Crystal record: Ti3Pt (Cmcm)

This crystal was built from Hf3Co (Cmcm; itself a constructed crystal) by replacing Co by Pt, then replacing Hf by Ti.

We optimised the atoms and lattice with plane-wave PBEsol, keeping the symmetry. For comparison we relaxed it with the hybrid HSE06, the machine-learned potential PET-OMat-S and r2SCAN.

Computing times, on virtual CPUs of a shared AMD EPYC server
Method | k-points | One run
PBEsol | 12×12×4 | 57 s on 1 CPU
r2SCAN | 12×12×4 | 67 s on 1 CPU
HSE06 | 10×10×3 | 88 s on 6 CPUs
PET-OMat-S | n/a | under 1 s on 1 CPU
One run is the wall time to compute the 8-atom cell from scratch, at fixed geometry with those k-points, plus any analysis of its bands, orbitals and charges, which differs between methods.

HSE06 tends to make a metal's bands too wide and its moments too large, so a GGA is often nearer to measurement. The density of states is a broadened average over interpolated bands, and can be 20% or more from the value at the Fermi level itself.

The crystal is orthorhombic (Cmcm). Its primitive cell in extended XYZ format, in Å:
8
Lattice="1.4738 -5.047 0 1.4738 5.047 0 0 0 8.7918" pbc="T T T"
Pt 1.474 2.773 2.198
Pt 1.474 -2.773 6.594
Ti 1.474 -4.435 2.198
Ti 1.474 4.435 6.594
Ti 1.474 -1.285 0.309
Ti 1.474 1.285 8.483
Ti 1.474 1.285 4.705
Ti 1.474 -1.285 4.087

Property | PBEsol | HSE06 | PET-OMat-S | r2SCAN
Formation energy (eV/atom) | −0.471 | −0.521 | −0.468 | −0.511
Volume per atom (Å³) | 16.35 | 16.78 | 16.97 | 16.89
Bulk modulus (GPa) | 136 | 148 | n/a | 136
Density of states at E_F (states/eV per atom) | 1.17 | 0.63 | n/a | 1.14
Shear modulus (GPa) | 29 | 35 | n/a | 26
Debye temperature from elasticity (K) | 243 | 268 | n/a | 230
Highest phonon at Γ (cm⁻¹) | 278 | 296 | 238 | 278

It has no band gap in PBEsol, and the states at the Fermi level are mainly Ti d. It has none in HSE06 either.

A sample of this composition has been made, with a cell that fits Pm-3n (quoted by Biggs et al., 2004).

At 0 K, PBEsol finds no imaginary vibration at the zone centre, though PET-OMat-S finds it unstable against strain.